Relaxed structures: TaNbWC3

In TaNbWC3, every Nb atom was replaced by Ti or Hf. Each began in the structure of TaNbWC3, and the atoms and the lattice relaxed within its symmetry.

TaHfWC3 (I4mm), held on the lattice of TaNbWC3, relaxed in PBE (VASP):
{"group": "I4mm", "cell": {"a": 3.146, "c": 13.327}, "sites": [["C", "2a", 0, 0, 0.1675], ["C", "2a", 0, 0, 0.4973], ["C", "2a", 0, 0, 0.8361], ["Hf", "2a", 0, 0, 0.6646], ["Ta", "2a", 0, 0, 0.3322], ["W", "2a", 0, 0, 0.0023]]}
